Relaxed structures: Mo4GaSe8

In Mo4GaSe8, one Ga atom in 4 was replaced by Fe or Zn. All runs used one cell of 52 atoms, in which the atoms and the lattice relaxed.

Mo4GaSe8 (F-43m), spin-polarized, relaxed in r2SCAN:
{"group": "F-43m", "cell": {"a": 10.245}, "sites": [["Ga", "4a", 0, 0, 0], ["Mo", "16e", 0.0995, 0.0995, 0.5995], ["Se", "16e", 0.1352, 0.1352, 0.3648], ["Se", "16e", 0.1361, 0.1361, 0.8639]]}

Mo4GaSe8 (F-43m), spin-polarized, relaxed in r2SCAN+rVV10:
{"group": "F-43m", "cell": {"a": 10.194}, "sites": [["Ga", "4a", 0, 0, 0], ["Mo", "16e", 0.0998, 0.0998, 0.5998], ["Se", "16e", 0.1359, 0.1359, 0.3641], ["Se", "16e", 0.1361, 0.1361, 0.8639]]}

Fe substituting for Ga in Mo4GaSe8 (F-43m), 1 in 4, spin-polarized, relaxed in r2SCAN:
{"group": "P-43m", "cell": {"a": 10.244}, "sites": [["Fe", "1b", 0.5, 0.5, 0.5], ["Ga", "3d", 0, 0, 0.5], ["Mo", "4e", 0.099, 0.099, 0.099], ["Mo", "12i", 0.0968, 0.3988, 0.3988], ["Se", "4e", 0.1356, 0.1356, 0.8643], ["Se", "4e", 0.3638, 0.3638, 0.3638], ["Se", "12i", 0.1355, 0.1355, 0.3634], ["Se", "12i", 0.1381, 0.3665, 0.6335]]}

Fe substituting for Ga in Mo4GaSe8 (F-43m), 1 in 4, spin-polarized, relaxed in PBEsol:
{"group": "P-43m", "cell": {"a": 10.106}, "sites": [["Fe", "1b", 0.5, 0.5, 0.5], ["Ga", "3d", 0, 0, 0.5], ["Mo", "4e", 0.1006, 0.1006, 0.1006], ["Mo", "12i", 0.1013, 0.3998, 0.3998], ["Se", "4e", 0.1368, 0.1368, 0.8632], ["Se", "4e", 0.3646, 0.3646, 0.3646], ["Se", "12i", 0.1364, 0.3628, 0.6372], ["Se", "12i", 0.1378, 0.1378, 0.3627]]}

Fe substituting for Ga in Mo4GaSe8 (F-43m), 1 in 4, spin-polarized, relaxed in r2SCAN+rVV10:
{"group": "P-43m", "cell": {"a": 10.194}, "sites": [["Fe", "1b", 0.5, 0.5, 0.5], ["Ga", "3d", 0, 0, 0.5], ["Mo", "4e", 0.0993, 0.0993, 0.0993], ["Mo", "12i", 0.0971, 0.3985, 0.3985], ["Se", "4e", 0.1363, 0.1363, 0.8637], ["Se", "4e", 0.3638, 0.3638, 0.3638], ["Se", "12i", 0.1355, 0.1355, 0.3634], ["Se", "12i", 0.1387, 0.3658, 0.6342]]}

Zn substituting for Ga in Mo4GaSe8 (F-43m), 1 in 4, spin-polarized, relaxed in r2SCAN:
{"group": "P-43m", "cell": {"a": 10.242}, "sites": [["Ga", "3d", 0, 0, 0.5], ["Mo", "4e", 0.0996, 0.0996, 0.0996], ["Mo", "12i", 0.1024, 0.401, 0.401], ["Se", "4e", 0.1351, 0.1351, 0.8649], ["Se", "4e", 0.3636, 0.3636, 0.3636], ["Se", "12i", 0.1336, 0.3642, 0.6358], ["Se", "12i", 0.1361, 0.1361, 0.364], ["Zn", "1b", 0.5, 0.5, 0.5]]}

Zn substituting for Ga in Mo4GaSe8 (F-43m), 1 in 4, spin-polarized, relaxed in PBEsol:
{"group": "P-43m", "cell": {"a": 10.116}, "sites": [["Ga", "3d", 0, 0, 0.5], ["Mo", "4e", 0.1005, 0.1005, 0.1005], ["Mo", "12i", 0.1019, 0.3998, 0.3998], ["Se", "4e", 0.1367, 0.1367, 0.8633], ["Se", "4e", 0.3625, 0.3625, 0.3625], ["Se", "12i", 0.1362, 0.3631, 0.6369], ["Se", "12i", 0.1375, 0.1375, 0.3627], ["Zn", "1b", 0.5, 0.5, 0.5]]}

Zn substituting for Ga in Mo4GaSe8 (F-43m), 1 in 4, spin-polarized, relaxed in r2SCAN+rVV10:
{"group": "P-43m", "cell": {"a": 10.191}, "sites": [["Ga", "3d", 0, 0, 0.5], ["Mo", "4e", 0.0999, 0.0999, 0.0999], ["Mo", "12i", 0.1024, 0.4007, 0.4007], ["Se", "4e", 0.1358, 0.1358, 0.8642], ["Se", "4e", 0.3637, 0.3637, 0.3637], ["Se", "12i", 0.1345, 0.3636, 0.6364], ["Se", "12i", 0.1362, 0.1362, 0.364], ["Zn", "1b", 0.5, 0.5, 0.5]]}
